Relaxed structures: Ba3La4O9

In Ba3La4O9, one La atom in 8 (site 4 of 4) was replaced by Sc, Y or Lu. All runs used one cell of 32 atoms, in which the atoms and the lattice relaxed.

Sc substituting for La (site 4 of 4) in Ba3La4O9 (R3), 1 in 8, relaxed in HSE06:
32
Lattice="6.2683 0 0 -3.1341 -5.4285 0 -3.1341 1.8095 -17.7789" pbc="T T T"
Ba 0 -3.619 -17.629
La -3.134 -1.809 -16.9
O -4.567 -3.105 -15.492
O -1.295 -2.403 -15.492
O -3.539 0.08 -15.492
Ba 0 0 -15.152
Sc 0 -3.619 -14.294
Ba -3.134 -1.809 -13.472
O 0.342 -1.933 -12.95
O -1.846 0.67 -12.95
O 1.503 1.263 -12.95
La 0 0 -11.621
La 0 -3.619 -11.041
O -2.046 -3.964 -9.929
O 0.725 -1.675 -9.929
O -1.813 0.21 -9.929
Ba -3.134 -1.81 -8.952
La 0 0 -8.203
O 2.527 -3.65 -6.785
O -1.237 -1.415 -6.785
O 1.844 -0.363 -6.785
Ba 0 -3.619 -6.335
La 3.134 -1.809 -5.398
Ba 0 0 -4.573
O -1.908 -3.201 -3.849
O 1.316 -2.175 -3.849
O 3.726 -0.052 -3.849
La 0 -3.619 -2.557
La 3.134 -1.809 -1.899
O 0.625 -5.32 -0.791
O -1.785 -3.309 -0.791
O 1.161 -2.228 -0.791

Sc substituting for La (site 4 of 4) in Ba3La4O9 (R3), 1 in 8, relaxed in PBEsol:
32
Lattice="6.225 0 0 -3.1125 -5.391 0 -3.1125 1.797 -17.6682" pbc="T T T"
Ba 0 -3.594 -17.527
La -3.112 -1.797 -16.791
O -4.53 -3.092 -15.395
O -1.282 -2.377 -15.395
O -3.525 0.078 -15.395
Ba 0 0 -15.059
Sc 0 -3.594 -14.212
Ba -3.113 -1.797 -13.378
O 0.354 -1.919 -12.875
O -1.839 0.653 -12.875
O 1.485 1.266 -12.875
La 0 0 -11.55
La 0 -3.594 -10.981
O -2.038 -3.928 -9.869
O 0.729 -1.662 -9.869
O -1.804 0.2 -9.869
Ba -3.112 -1.797 -8.891
La 0 0 -8.16
O 2.508 -3.632 -6.736
O -1.221 -1.403 -6.736
O 1.826 -0.356 -6.736
Ba 0 -3.594 -6.268
La 3.112 -1.797 -5.37
Ba 0 0 -4.546
O -1.893 -3.177 -3.825
O 1.308 -2.163 -3.825
O 3.698 -0.051 -3.825
La 0 -3.594 -2.529
La 3.113 -1.797 -1.904
O 0.63 -5.283 -0.784
O -1.778 -3.295 -0.784
O 1.148 -2.204 -0.784

Sc substituting for La (site 4 of 4) in Ba3La4O9 (R3), 1 in 8, relaxed in r2SCAN:
32
Lattice="6.2833 0 0 -3.1417 -5.4415 0 -3.1417 1.8138 -17.8135" pbc="T T T"
Ba 0 -3.628 -17.669
La -3.142 -1.814 -16.924
O -4.585 -3.103 -15.519
O -1.303 -2.419 -15.519
O -3.537 0.081 -15.519
Ba 0 0 -15.198
Sc 0 -3.628 -14.327
Ba -3.142 -1.814 -13.481
O 0.332 -1.935 -12.984
O -1.842 0.681 -12.984
O 1.51 1.255 -12.984
La 0 0 -11.651
La 0 -3.628 -11.068
O -2.05 -3.969 -9.949
O 0.73 -1.682 -9.949
O -1.821 0.209 -9.949
Ba -3.142 -1.814 -8.963
La 0 0 -8.225
O 2.541 -3.663 -6.794
O -1.24 -1.409 -6.794
O 1.84 -0.369 -6.794
Ba 0 -3.628 -6.337
La 3.142 -1.814 -5.411
Ba 0 0 -4.582
O -1.902 -3.204 -3.861
O 1.318 -2.192 -3.861
O 3.726 -0.046 -3.861
La 0 -3.628 -2.554
La 3.142 -1.814 -1.91
O 0.623 -5.339 -0.784
O -1.793 -3.312 -0.784
O 1.17 -2.233 -0.784

Y substituting for La (site 4 of 4) in Ba3La4O9 (R3), 1 in 8, relaxed in HSE06:
32
Lattice="6.308 0 0 -3.154 -5.4629 0 -3.154 1.821 -17.8921" pbc="T T T"
Ba 0 -3.642 -17.821
La -3.154 -1.821 -17.066
O -4.492 -3.2 -15.665
O -1.29 -2.291 -15.665
O 2.629 0.028 -15.665
Ba 0 0 -15.292
Y 0 -3.642 -14.379
Ba -3.154 -1.821 -13.566
O -1.74 -4.093 -12.948
O 0.479 -1.91 -12.948
O -1.894 0.54 -12.948
La 0 0 -11.653
La 0 -3.642 -11.01
O -2.031 -4.007 -9.92
O 0.7 -1.7 -9.92
O -1.822 0.244 -9.92
Ba -3.154 -1.821 -8.98
La 0 0 -8.22
O 2.542 -3.668 -6.816
O -1.249 -1.428 -6.816
O 1.861 -0.367 -6.816
Ba 0 -3.642 -6.399
La 3.154 -1.821 -5.43
Ba 0 0 -4.61
O -1.92 -3.222 -3.89
O 1.324 -2.189 -3.89
O 3.75 -0.052 -3.89
La 0 -3.642 -2.615
La 3.154 -1.821 -1.935
O 0.652 -5.354 -0.848
O -1.809 -3.351 -0.848
O 1.157 -2.221 -0.848

Y substituting for La (site 4 of 4) in Ba3La4O9 (R3), 1 in 8, relaxed in PBEsol:
32
Lattice="6.2658 0 0 -3.1329 -5.4263 0 -3.1329 1.8088 -17.7757" pbc="T T T"
Ba 0 -3.618 -17.711
La -3.133 -1.809 -16.956
O -4.457 -3.182 -15.562
O -1.282 -2.269 -15.562
O 2.606 0.024 -15.562
Ba 0 0 -15.185
Y 0 -3.618 -14.293
Ba -3.133 -1.809 -13.471
O -1.732 -4.061 -12.867
O 0.482 -1.896 -12.867
O -1.883 0.531 -12.867
La 0 0 -11.573
La 0 -3.618 -10.949
O -2.024 -3.971 -9.857
O 0.706 -1.688 -9.857
O -1.815 0.232 -9.857
Ba -3.133 -1.809 -8.918
La 0 0 -8.172
O 2.523 -3.65 -6.765
O -1.233 -1.417 -6.765
O 1.844 -0.36 -6.765
Ba 0 -3.618 -6.33
La 3.133 -1.809 -5.402
Ba 0 0 -4.581
O -1.906 -3.199 -3.868
O 1.316 -2.176 -3.868
O 3.723 -0.051 -3.868
La 0 -3.618 -2.588
La 3.133 -1.809 -1.941
O 0.658 -5.318 -0.844
O -1.801 -3.337 -0.844
O 1.144 -2.198 -0.844

Y substituting for La (site 4 of 4) in Ba3La4O9 (R3), 1 in 8, relaxed in r2SCAN:
32
Lattice="6.325 0 0 -3.1625 -5.4776 0 -3.1625 1.8259 -17.9235" pbc="T T T"
Ba 0 -3.652 -17.856
La -3.163 -1.826 -17.09
O -4.509 -3.201 -15.689
O -1.299 -2.304 -15.689
O 2.645 0.027 -15.689
Ba 0 0 -15.33
Y 0 -3.652 -14.409
Ba -3.163 -1.826 -13.577
O -1.743 -4.114 -12.979
O 0.471 -1.911 -12.979
O -1.891 0.548 -12.979
La 0 0 -11.677
La 0 -3.652 -11.034
O -2.035 -4.013 -9.936
O 0.704 -1.709 -9.936
O -1.832 0.245 -9.936
Ba -3.163 -1.826 -8.991
La 0 0 -8.238
O 2.557 -3.681 -6.824
O -1.253 -1.422 -6.824
O 1.858 -0.374 -6.824
Ba 0 -3.652 -6.401
La 3.163 -1.826 -5.443
Ba 0 0 -4.617
O -1.915 -3.226 -3.903
O 1.326 -2.206 -3.903
O 3.751 -0.046 -3.903
La 0 -3.652 -2.615
La 3.163 -1.826 -1.946
O 0.652 -5.374 -0.844
O -1.818 -3.355 -0.844
O 1.166 -2.226 -0.844

Lu substituting for La (site 4 of 4) in Ba3La4O9 (R3), 1 in 8, relaxed in HSE06:
32
Lattice="6.2976 0 0 -3.1488 -5.4539 0 -3.1488 1.818 -17.8627" pbc="T T T"
Ba 0 -3.636 -17.77
La -3.149 -1.818 -17.023
O -4.51 -3.177 -15.62
O -1.291 -2.317 -15.62
O -3.646 0.04 -15.62
Ba 0 0 -15.251
Lu 0 -3.636 -14.357
Ba -3.149 -1.818 -13.544
O -1.712 -4.111 -12.949
O 0.445 -1.915 -12.949
O -1.881 0.572 -12.949
La 0 0 -11.644
La 0 -3.636 -11.018
O -2.035 -3.996 -9.923
O 0.706 -1.694 -9.923
O -1.82 0.235 -9.923
Ba -3.149 -1.818 -8.973
La 0 0 -8.216
O 2.538 -3.663 -6.808
O -1.245 -1.424 -6.808
O 1.856 -0.366 -6.808
Ba 0 -3.636 -6.382
La 3.149 -1.818 -5.422
Ba 0 0 -4.601
O -1.917 -3.216 -3.88
O 1.322 -2.185 -3.88
O 3.744 -0.052 -3.88
La 0 -3.636 -2.6
La 3.149 -1.818 -1.926
O 0.646 -5.345 -0.834
O -1.803 -3.341 -0.834
O 1.157 -2.222 -0.834

Lu substituting for La (site 4 of 4) in Ba3La4O9 (R3), 1 in 8, relaxed in PBEsol:
32
Lattice="6.2533 0 0 -3.1266 -5.4155 0 -3.1266 1.8052 -17.745" pbc="T T T"
Ba 0 -3.61 -17.656
La -3.127 -1.805 -16.907
O -4.478 -3.155 -15.511
O -1.282 -2.3 -15.511
O -3.621 0.04 -15.511
Ba 0 0 -15.143
Lu 0 -3.61 -14.269
Ba -3.127 -1.805 -13.446
O -1.7 -4.081 -12.873
O 0.442 -1.903 -12.873
O -1.869 0.568 -12.873
La 0 0 -11.567
La 0 -3.61 -10.961
O -2.029 -3.958 -9.863
O 0.714 -1.68 -9.863
O -1.812 0.222 -9.863
Ba -3.127 -1.805 -8.909
La 0 0 -8.17
O 2.518 -3.645 -6.757
O -1.229 -1.412 -6.757
O 1.838 -0.359 -6.757
Ba 0 -3.61 -6.309
La 3.127 -1.805 -5.393
Ba 0 0 -4.572
O -1.902 -3.192 -3.856
O 1.313 -2.172 -3.856
O 3.715 -0.051 -3.856
La 0 -3.61 -2.57
La 3.127 -1.805 -1.929
O 0.65 -5.307 -0.826
O -1.794 -3.325 -0.826
O 1.144 -2.199 -0.826

Lu substituting for La (site 4 of 4) in Ba3La4O9 (R3), 1 in 8, relaxed in r2SCAN:
32
Lattice="6.311 0 0 -3.1555 -5.4655 0 -3.1555 1.8218 -17.8875" pbc="T T T"
Ba 0 -3.644 -17.794
La -3.155 -1.822 -17.035
O -4.531 -3.171 -15.632
O -1.299 -2.339 -15.632
O -3.636 0.044 -15.632
Ba 0 0 -15.283
Lu 0 -3.644 -14.381
Ba -3.155 -1.822 -13.547
O -1.707 -4.136 -12.982
O 0.427 -1.919 -12.982
O -1.876 0.59 -12.982
La 0 0 -11.669
La 0 -3.644 -11.045
O -2.04 -3.998 -9.941
O 0.713 -1.699 -9.941
O -1.828 0.232 -9.941
Ba -3.155 -1.822 -8.981
La 0 0 -8.234
O 2.552 -3.675 -6.814
O -1.248 -1.418 -6.814
O 1.852 -0.372 -6.814
Ba 0 -3.644 -6.378
La 3.155 -1.822 -5.432
Ba 0 0 -4.607
O -1.911 -3.219 -3.889
O 1.323 -2.201 -3.889
O 3.743 -0.046 -3.889
La 0 -3.644 -2.594
La 3.155 -1.822 -1.934
O 0.644 -5.362 -0.824
O -1.81 -3.342 -0.824
O 1.166 -2.227 -0.824
